Computed properties of Ge2NF (Pmn21)

Ge2NF was built from Sn2PF (Pmn21; itself made from SnS by substitution) by replacing P by N, then replacing Sn by Ge.

We optimised the atoms and lattice with plane-wave rev-vdW-DF2 in VASP, keeping the symmetry. We then ran the hybrid HSE06@PBE (GPAW) and mBJ (VASP) on the result.

Computing times, on virtual CPUs of a shared server
Method | k-points | One run
rev-vdW-DF2 (VASP) | 7×3×5 | not given
mBJ (VASP) | 7×3×5 | not given
HSE06@PBE (GPAW) | 4×2×3 | 70 s on 2 CPUs
One run is the wall time to compute the 8-atom cell from scratch, at fixed geometry with those k-points, plus any analysis of its bands, orbitals and charges, which differs between methods.

A machine-learned potential finds that this structure, once disturbed, distorts and gains at least 6 meV per atom. The HSE06@PBE k-mesh misses a band edge, which was reached by a step of 0.52 eV along the rev-vdW-DF2 bands. In rev-vdW-DF2, the conduction edge lies off the points of symmetry and was only roughly located, which at times puts the electron mass 10% or more off. In rev-vdW-DF2, the valence edge lies off the points of symmetry and was only roughly located, which at times puts the hole mass 10% or more off.

The crystal is orthorhombic (Pmn21). Its primitive cell in fractional coordinates:
a, b, c = 3.183, 8.783, 4.206 Å; α, β, γ = 90°, 90°, 90°
F 0.5 0.1249 0.997
F 0 0.8751 0.497
N 0 0.4017 0.0091
N 0.5 0.5983 0.5091
Ge 0 0.2068 0.2854
Ge 0.5 0.3895 0.7085
Ge 0.5 0.7932 0.7854
Ge 0 0.6105 0.2085

Property | Method and value
Band gap (eV) | rev-vdW-DF2 gives 0.69, HSE06@PBE gives 1.23, mBJ gives 1.02
Formation energy (eV/atom) | rev-vdW-DF2 gives −0.708
Volume per atom (Å³) | rev-vdW-DF2 gives 14.70
Harmonic-mean electron mass (m_e) | rev-vdW-DF2 gives 0.321, mBJ gives 0.360
Harmonic-mean hole mass (m_e) | rev-vdW-DF2 gives 0.73, mBJ gives 0.71

In rev-vdW-DF2 the gap is indirect; the valence edge is mainly Ge s, Ge p and N p. Local-orbital PBEsol in the program CP2K disagrees on the harmonic-mean electron mass, giving 0.195 m_e.